Computed properties of HfTiC (Fmmm)

This crystal was derived from HfMoC (Fmmm; itself made from Ta2Si by substitution) by replacing Mo by Ti.

PBEsol: plane-wave DFT, gave the structure
HSE06: hybrid DFT, relaxed for itself

Computing times, on virtual CPUs of a shared AMD EPYC server
Method | k-points | One run
PBEsol | 10×10×10 | 53 s on 1 CPU
r2SCAN | 10×10×10 | 87 s on 1 CPU
HSE06 | 8×8×8 | 36 s on 6 CPUs
PBEsol+DMFT (w2dynamics) | 10×10×10 | not given
One run is the wall time to compute the 6-atom cell from scratch, at fixed geometry with those k-points, plus any analysis of its bands, orbitals and charges, which differs between methods. DMFT's k-points and times are for primitive cells, which can have fewer atoms, and one run covers its bands and all the iterations of its loop.

The formation energy's elemental references include diamond-cubic C. The plasma energy is the unscreened one, from the bands' slopes on the Fermi surface, which was sampled on a fine grid of its own, and not on the k-mesh. It is not the plasmon's energy, which is shifted by transitions between bands. Among metals that have been measured, Drude fits to optical data mostly come within 10% of such values for simple and noble metals. They are up to about 40% lower for transition metals and their compounds, and lower still for strongly correlated ones. The mean over directions is a root mean square. Spin-orbit coupling can matter with Hf: in tests on metals with 5d elements, it lowered the plasma energy by 5% typically and 17% at most. The product ρλ of resistivity and mean free path follows from the Fermi surface alone, which was sampled on a fine grid of its own, and not on the k-mesh. It assumes one mean free path λ for all electrons, and gives neither ρ nor λ by itself. The smaller it is, the less resistivity a thin film's or wire's surfaces add. As a guide to real films it is rough: among metals that have been measured, fits to resistivity against thickness match it for some, and are larger for most, at times tenfold. The mean over directions is a harmonic one. Spin-orbit coupling can matter with Hf: in tests on W and Pt, it raised ρλ by 10 to 25%. HSE06 tends to make a metal's bands too wide and its moments too large, so a GGA is often nearer to measurement.

Method | Formation energy (eV/atom) | Volume per atom (Å³) | Drude plasma energy (mean over directions), in eV | Resistivity times mean free path, ρλ (mean over directions), in 10⁻¹⁶ Ω m²
PBEsol | −0.299 | 12.81 | 4.34 | 12.3
HSE06 | −0.244 | 13.07 | n/a | n/a

It has no band gap in PBEsol, and the states at the Fermi level are mainly Ti d and Hf d. It has none in HSE06 either. Dynamical mean-field theory (PBEsol+DMFT in w2dynamics; U = 3.7 eV and J = 0.57 eV on Ti d) describes the paramagnet at 600 K. Such results depend on U and J. The paramagnet is a Fermi liquid. It has a mass enhancement of 1.1 and no large unscreened d moment.

At 0 K, HSE06 finds no imaginary vibration at the zone centre.

The crystal is orthorhombic, Fmmm (No. 69), with a = 4.878 Å, b = 7.895 Å, c = 7.985 Å. Its sites are C 8f (1/4, 1/4, 1/4); Ti 8i (0, 0, 0.330); Hf 8h (0, 0.172, 0).